Relaxed structures: SnTe2

One point defect at a time was put into SnTe2: Te vacancy; Te interstitial. The perfect cell has 27 atoms. Its lattice was held, and the atoms relaxed.

A neutral Te vacancy in SnTe2 (P-3m1), 27-atom cell, relaxed in PBEsol:
{"group": "R3m", "cell": {"a": 12.825, "c": 17.137}, "sites": [["Sn", "9b", 0.216, 0.432, 0.7843], ["Sn", "9b", 0.2217, 0.4434, 0.1105], ["Sn", "9b", 0.2218, 0.4436, 0.4416], ["Te", "3a", 0, 0, 0.3412], ["Te", "3a", 0, 0, 0.6729], ["Te", "9b", 0.1077, 0.2155, 0.8787], ["Te", "9b", 0.1088, 0.5544, 0.213], ["Te", "9b", 0.1105, 0.5552, 0.8818], ["Te", "18c", 0.0006, 0.3338, 0.6745]]}

A neutral Te interstitial in SnTe2 (P-3m1), 27-atom cell, relaxed in PBEsol:
28
Lattice="-6.4126 -3.7023 5.7123 0 7.4047 5.7123 -6.4126 3.7023 -5.7123" pbc="T T T"
Te -5.658 4.848 -3.617
Te -2.867 1.97 -2.158
Te -6.121 1.509 -2.034
Te -6.662 7.421 -2.036
Te -3.711 4.767 -1.189
Te -8.801 4.461 -1.034
Sn -8.302 0.418 -0.421
Sn -4.261 0.099 -0.13
Sn -4.528 7.209 0.141
Sn -6.197 3.513 0.292
Sn -1.989 4.007 1.148
Sn -10.517 3.897 1.398
Te -6.493 -0.829 1.564
Te -6.639 6.066 1.873
Te -8.115 2.09 2.017
Te -4.157 2.154 2.049
Te -3.79 -1.665 3.619
Te -4.44 4.916 3.96
Te -8.857 5.06 4.011
Te -6.194 1.343 4.957
Te -6.839 -1.652 5.178
Sn -2.422 3.639 5.82
Sn -6.648 4.09 5.8
Te -10.776 6.466 6.366
Te -1.819 6.314 6.887
Te -8.718 3.114 7.862
Te -4.568 3.252 7.879
Sn -6.637 2.848 10.099
